Crystal record: SrCa2Cd3O6 (C2/m)

SrCa2Cd3O6 was built from SrCa5O6 (C2/m) by replacing 60% of the Ca by Cd in an ordered pattern.

Method
The geometry is from HSE06 (our DFT code, 420 eV cutoff) under symmetry constraints. Values from r2SCAN (our DFT code) and the machine-learned potential MACE-MPA-0+D3(BJ) follow a separate relaxation.

Computing times, on virtual CPUs of a shared AMD EPYC server
Method | k-points | One run
HSE06 (our DFT code) | 3×3×3 | 56 s on 1 CPU
r2SCAN (our DFT code) | 6×6×5 | 92 s on 1 CPU
r2SCAN+rVV10 (our DFT code) | 6×6×5 | 41 s on 1 CPU
M05 (VASP) | 3×3×3 | not given
HSE06+BSE (VASP) | 5×5×4 | not given
MACE-MPA-0+D3(BJ) | n/a | under 1 s on 1 CPU
One run is the wall time to compute the 12-atom cell from scratch, at fixed geometry with those k-points, plus any analysis of its bands, orbitals and charges, which differs between methods. Semilocal runs correct the energies, forces and stresses of HSE06 (our DFT code) for a coarse k-mesh, and a single run's time leaves them out. The time of a method with +BSE in its name includes its semilocal bands and screening, but not the run whose gap it borrows.

The HSE06 k-mesh is coarse, which can put its gap about 0.05 eV off.

Structure
The crystal is monoclinic, C2/m (No. 12), with a = 5.827 Å, b = 10.290 Å, c = 5.861 Å, β = 108.5°. Its sites are O 4i (0.258, 0, 0.737), 8j (0.257, 0.1726, 0.252); Cd 2d (0, 1/2, 1/2), 4g (0, 0.3345, 0); Ca 4h (0, 0.1706, 1/2); Sr 2a (0, 0, 0). Sr has 6 O at 2.47 to 2.48 Å; Ca has 6 O at 2.33 to 2.44 Å; Cd has 6 O at 2.27 to 2.44 Å.

Properties
Property | HSE06 | r2SCAN | MACE-MPA-0+D3(BJ)
Band gap (eV) | 2.85 | 2.01 | n/a
Formation energy (eV/atom) | −1.987 | −2.199 | −2.197
Volume per atom (Å³) | 13.89 | 13.89 | 13.98
Bulk modulus (GPa) | n/a | n/a | 110
Harmonic-mean electron mass (m_e) | n/a | 0.297 | n/a
Shear modulus (GPa) | n/a | n/a | 54

In HSE06 the gap is indirect. M05 typically makes a semiconductor's gap 0.8 eV too wide. The hybrid M05 in the program VASP disagrees on the band gap, giving 3.84 eV. Excitons were added by the Bethe-Salpeter equation (HSE06+BSE, in VASP), on r2SCAN bands moved rigidly to the gap of HSE06. The equation's k-mesh and limited bands can put its refractive index 5% off, or 10% near the absorption edge. HSE06's gap is often 1 to 3 eV too narrow in a wide-gap crystal, and about 1 eV in a thin film, which puts the excitons too low by as much, and an index up to 15% too high. In HSE06+BSE, the mean refractive index at 589 nm is 2.26.

Stability
At 0 K, HSE06 finds no imaginary vibration at the zone centre. Its HSE06 energy of mixing from SrCa5O6 and SrCd5O6 in the C2/m structure is −11 meV/atom.